Computed properties of Ca2LuSbO6 (C2/m)

The starting structure is a calculated one from the Open Quantum Materials Database.

VASP relaxed the cell in r2SCAN, with PBE PAW potentials (O, Ca_sv, Sb, Lu), a 520 eV cutoff, Gaussian smearing of 0.02 eV. That geometry also served for the hybrid HSE06 (VASP). A copy was also relaxed with PBEsol (VASP).

Computing times, on virtual CPUs of a shared AMD EPYC server
Method | k-points | One run
r2SCAN (VASP) | 5×5×5 | 3.6 min on 4 CPUs
PBEsol (VASP) | 5×5×5 | 3 min on 1 CPU
mBJ (VASP) | 5×5×5 | 3.5 min on 2 CPUs
PBE0 (VASP) | 3×3×3 | 3.6 min on 16 CPUs
HSE06 (VASP) | 3×3×3 | 4 min on 16 CPUs
HSE06+BSE (VASP) | 5×5×5 | 14 min on 16 CPUs
One run is the wall time to compute the 10-atom cell from scratch, at fixed geometry with those k-points, plus any analysis of its bands, orbitals and charges, which differs between methods. The time of a method with +BSE in its name includes its semilocal bands and screening, but not the run whose gap it borrows.

A machine-learned potential finds that this structure, once disturbed, distorts and gains at least 23 meV per atom. Spin-orbit coupling is left out of the properties listed below, though the crystal holds Sb. Optical values are for the mean permittivity over polarisations, from direct transitions, broadened by 0.1 eV or more, and lack excitons, local fields and phonons. They have a k-mesh of their own (8×8×8), which can leave them a few per cent off. For HSE06 they come from the transitions of r2SCAN, all moved by the difference between the direct gaps, which can jump by a few tenths of an eV where that gap changes its k-point or its bands. The onset of absorption is not the band gap. In tests on known crystals, it was typically 23% too low in PBEsol and 8% too low in r2SCAN, but 9% too high with the hybrid HSE06. In tests on transparent crystals, the index at 589 nm was typically 11% too high in PBEsol and 6% too high in r2SCAN, and 3 or 4% off with the hybrid HSE06.

Monoclinic, C2/m (No. 12), with a = 9.748 Å, b = 5.724 Å, c = 5.676 Å, β = 124.6°
O 4i (0.266, 0, 0.153), 8j (0.063, 0.259, 0.328)
Ca 4i (0.247, 0, 0.724)
Sb 2d (0, 1/2, 1/2)
Lu 2a (0, 0, 0)

Property | r2SCAN | HSE06 | PBEsol
Band gap (eV) | 4.30 | 5.48 | 3.48
Formation energy (eV/atom) | −2.974 | n/a | −2.785
Volume per atom (Å³) | 13.04 | n/a | 12.95
Onset of strong absorption (10 per μm), in eV | 5.17 | 6.25 | 4.34
Reflectance at 589 nm (%) | 10.6 | 9.3 | 12.9
Refractive index at 589 nm | 1.97 | 1.88 | 2.12

In r2SCAN the gap is indirect; the valence edge is mainly O p and Lu f; the conduction edge is mainly O s, Sb s and O p. TASK in the program GPAW has no result, as it didn't converge within the allowed steps. Excitons were added by the Bethe-Salpeter equation (HSE06+BSE, in VASP), on r2SCAN bands moved rigidly to the gap of HSE06. The equation's k-mesh and limited bands can put its refractive index 5% off, or 10% near the absorption edge. HSE06's gap is often 1 to 3 eV too narrow in a wide-gap crystal, and about 1 eV in a thin film, which puts the excitons too low by as much, and an index up to 15% too high. In HSE06+BSE, the mean refractive index at 589 nm is 1.96.

At 0 K, the machine-learned potential MACE-MPA-0 finds it unstable, with imaginary vibration in a supercell of 80 atoms (down to 121i cm⁻¹).